Monoclinic Ca5MgTe5S from first principles

Ca5MgTe5S was derived from Ca5MgS6 (C2/m) by replacing 83.3% of the S by Te in an ordered pattern.

How was it computed?
r2SCAN: meta-GGA DFT (VASP), gave the structure
HSE06: hybrid DFT (VASP), at the r2SCAN geometry

Computing times, on virtual CPUs of a shared Intel Xeon server
Method | k-points | One run
r2SCAN (VASP) | 4×4×4 | 3.1 min on 4 CPUs
PBE0 (VASP) | 3×3×2 | 3.8 min on 16 CPUs
HSE06 (VASP) | 3×3×3 | 6.1 min on 16 CPUs
One run is the wall time to compute the 12-atom cell from scratch, at fixed geometry with those k-points, plus any analysis of its bands, orbitals and charges, which differs between methods. Semilocal runs correct the energies, forces and stresses of HSE06 (VASP) for a coarse k-mesh, and a single run's time leaves them out.

Spin-orbit coupling is left out of the properties listed below, though the crystal holds Te. The formation energy's elemental references include the S8 molecule. The HSE06 k-mesh is coarse, which can put its gap about 0.05 eV off.

Where are the atoms?
The crystal is monoclinic (Cm). Its primitive cell in POSCAR format:
Ca5MgTe5S
1.0
3.8308 -6.5741 -0.0246
3.8308 6.5741 -0.0246
-2.6024 0 7.1892
Mg S Te Ca
1 1 5 5
Direct
0.4634 0.4634 0.527
0.2582 0.2582 0.743
0.7499 0.7499 0.2459
0.9019 0.5803 0.7398
0.1001 0.4269 0.2591
0.4269 0.1001 0.2591
0.5803 0.9019 0.7398
0.0131 0.0131 0.9946
0.6513 0.33 0.9897
0.33 0.6513 0.9897
0.8557 0.1692 0.5062
0.1692 0.8557 0.5062

What does the calculation predict?
Band gap (eV): r2SCAN gives 2.00, HSE06 gives 2.40
Formation energy (eV/atom): r2SCAN gives −1.810
Volume per atom (Å³): r2SCAN gives 30.10
Harmonic-mean hole mass (m_e): r2SCAN gives 0.44, HSE06 gives 0.41

In r2SCAN the gap is indirect; the valence edge is mainly Te p; the conduction edge is mainly Ca d. PBE0 typically makes a semiconductor's gap 0.5 eV too wide. The hybrid PBE0 in the program VASP disagrees on the band gap, giving 3.07 eV.

What is known of its stability?
At 0 K, the machine-learned potential SevenNet-l3i5 finds no imaginary vibration at the zone centre. Its r2SCAN energy of mixing from Ca5MgS6 and Ca5MgTe6 in the C2/m structure is +33 meV/atom.